Relaxed structures: HfZrO4

In HfZrO4, every Hf atom was replaced by Ti, V, Sn or W. Each began in the structure of HfZrO4, and the atoms and the lattice relaxed within its symmetry.

HfZrO4 (Pc), relaxed in HSE06:
{"group": "Pc", "cell": {"a": 5.138, "b": 5.187, "c": 5.311, "beta": 99.55}, "sites": [["Hf", "2a", 0.7763, 0.2918, 0.2078], ["O", "2a", 0.0481, 0.4924, 0.5219], ["O", "2a", 0.4329, 0.0802, 0.1529], ["O", "2a", 0.568, 0.4218, 0.8496], ["O", "2a", 0.9494, 0.0063, 0.4771], ["Zr", "2a", 0.2253, 0.2082, 0.7907]]}

ZrTiO4 (Pc), relaxed in HSE06:
{"group": "Pc", "cell": {"a": 4.954, "b": 4.943, "c": 5.351, "beta": 96.18}, "sites": [["O", "2a", 0.0655, 0.4405, 0.0972], ["O", "2a", 0.4513, 0.0459, 0.109], ["O", "2a", 0.5809, 0.4576, 0.8644], ["O", "2a", 0.9455, 0.0496, 0.4478], ["Ti", "2a", 0.7446, 0.2775, 0.197], ["Zr", "2a", 0.2121, 0.2177, 0.7845]]}

ZrVO4 (Pc), spin-polarized, relaxed in HSE06:
{"group": "Pc", "cell": {"a": 4.871, "b": 4.929, "c": 5.342, "beta": 95.9}, "sites": [["O", "2a", 0.0607, 0.4319, 0.1023], ["O", "2a", 0.458, 0.0499, 0.1119], ["O", "2a", 0.5774, 0.4614, 0.8644], ["O", "2a", 0.9496, 0.0553, 0.4544], ["V", "2a", 0.7437, 0.2758, 0.1839], ["Zr", "2a", 0.2105, 0.2179, 0.7831]]}

ZrSnO4 (Pc), relaxed in r2SCAN:
{"group": "Pc", "cell": {"a": 5.16, "b": 5.027, "c": 5.489, "beta": 94.87}, "sites": [["O", "2a", 0.0756, 0.4523, 0.0966], ["O", "2a", 0.4348, 0.0323, 0.1029], ["O", "2a", 0.5738, 0.4512, 0.8739], ["O", "2a", 0.9443, 0.0311, 0.4546], ["Sn", "2a", 0.7488, 0.262, 0.185], ["Zr", "2a", 0.2228, 0.2262, 0.7871]]}

ZrSnO4 (Pc), relaxed in PBEsol:
{"group": "Pc", "cell": {"a": 5.147, "b": 5.038, "c": 5.46, "beta": 95.19}, "sites": [["O", "2a", 0.0758, 0.4525, 0.0929], ["O", "2a", 0.4349, 0.0323, 0.102], ["O", "2a", 0.5711, 0.448, 0.8724], ["O", "2a", 0.9483, 0.0336, 0.4595], ["Sn", "2a", 0.7491, 0.2637, 0.1878], ["Zr", "2a", 0.2208, 0.2247, 0.7854]]}

ZrSnO4 (Pc), relaxed in HSE06:
{"group": "Pc", "cell": {"a": 5.147, "b": 5.01, "c": 5.482, "beta": 94.89}, "sites": [["O", "2a", 0.0752, 0.4535, 0.0967], ["O", "2a", 0.4342, 0.0334, 0.1042], ["O", "2a", 0.5739, 0.4509, 0.8735], ["O", "2a", 0.9443, 0.03, 0.4524], ["Sn", "2a", 0.749, 0.2624, 0.1847], ["Zr", "2a", 0.2235, 0.2261, 0.7886]]}

ZrWO4 (Pc), relaxed in HSE06:
{"group": "Pc", "cell": {"a": 5.023, "b": 5.044, "c": 5.314, "beta": 101.96}, "sites": [["O", "2a", 0.0522, 0.4998, 0.0178], ["O", "2a", 0.4505, 0.0684, 0.1456], ["O", "2a", 0.5817, 0.4277, 0.8607], ["O", "2a", 0.9281, 0.0004, 0.4816], ["W", "2a", 0.7761, 0.2988, 0.2033], ["Zr", "2a", 0.2114, 0.1942, 0.791]]}

ZrTiO4 (Pc), held on the lattice of HfZrO4, relaxed in r2SCAN:
{"group": "Pc", "cell": {"a": 5.134, "b": 5.204, "c": 5.312, "beta": 99.43}, "sites": [["O", "2a", 0.0431, 0.4562, 0.0694], ["O", "2a", 0.4547, 0.0723, 0.1348], ["O", "2a", 0.5678, 0.4442, 0.8639], ["O", "2a", 0.9685, 0.0604, 0.4335], ["Ti", "2a", 0.7501, 0.3052, 0.2143], ["Zr", "2a", 0.2158, 0.2101, 0.7841]]}

ZrTiO4 (Pc), held on the lattice of HfZrO4, relaxed in PBEsol:
{"group": "Pc", "cell": {"a": 5.112, "b": 5.194, "c": 5.282, "beta": 99.6}, "sites": [["O", "2a", 0.0397, 0.4611, 0.061], ["O", "2a", 0.455, 0.0753, 0.1395], ["O", "2a", 0.5653, 0.4421, 0.8655], ["O", "2a", 0.9705, 0.06, 0.433], ["Ti", "2a", 0.7526, 0.3098, 0.2176], ["Zr", "2a", 0.217, 0.2077, 0.7835]]}

ZrTiO4 (Pc), held on the lattice of HfZrO4, relaxed in HSE06:
{"group": "Pc", "cell": {"a": 5.138, "b": 5.186, "c": 5.312, "beta": 99.56}, "sites": [["O", "2a", 0.041, 0.4563, 0.0722], ["O", "2a", 0.4545, 0.073, 0.1337], ["O", "2a", 0.5683, 0.4445, 0.8646], ["O", "2a", 0.9707, 0.0621, 0.4308], ["Ti", "2a", 0.7493, 0.3065, 0.2139], ["Zr", "2a", 0.2162, 0.2089, 0.7848]]}
